Trigonal V4S7Se from first principles

This crystal was built from Sn4S7Se (R3m; itself made from SnS2 by substitution) by replacing Sn by V.

The geometry is from PBE (VASP, 500 eV cutoff) under symmetry constraints. Values from the machine-learned potential SevenNet-l3i5 follow a separate relaxation.

Computing times, on virtual CPUs of a shared server
Method | k-points | One run
PBE (VASP) | 6×6×6 | 4.1 min on 6 CPUs
SevenNet-l3i5 | n/a | under 1 s on 1 CPU
One run is the wall time to compute the 12-atom cell from scratch, at fixed geometry with those k-points, plus any analysis of its bands, orbitals and charges, which differs between methods.

A machine-learned potential finds that this structure, once disturbed, distorts and gains at least 7 meV per atom. The density of states is a broadened average over interpolated bands, and can be 20% or more from the value at the Fermi level itself. The formation energy's elemental references include the S8 molecule. Bulk V4S7Se was computed with parallel spins. At its relaxed geometry under PBE, one antiparallel start ends about 55 meV per magnetic atom higher, and no other order was tried.

The crystal is trigonal (R3m). Its primitive cell in POSCAR format:
V4S7Se
1.0
5.3581 3.4174 -1.973
5.3581 0 3.9461
5.3581 -3.4174 -1.973
S Se V
7 1 4
Direct
0.1271 0.6237 0.6237
0.6237 0.1271 0.6237
0.6358 0.6358 0.6358
0.6237 0.6237 0.1271
0.6136 0.127 0.127
0.127 0.6136 0.127
0.127 0.127 0.6136
0.1236 0.1236 0.1236
0.8413 0.3938 0.3938
0.3938 0.8413 0.3938
0.3695 0.3695 0.3695
0.3938 0.3938 0.8413

Property | PBE | SevenNet-l3i5
Formation energy (eV/atom) | −0.781 | −0.773
Spin moment per atom (μB) | 0.27 | n/a
Volume per atom (Å³) | 18.06 | 18.57
Bulk modulus (GPa) | n/a | 34
Density of states within 0.4 eV of E_F (states/eV per atom) | 0.63 | n/a

It has no band gap in PBE, and the states at the Fermi level are mainly V d.

At 0 K, SevenNet-l3i5 finds no imaginary vibration at the zone centre.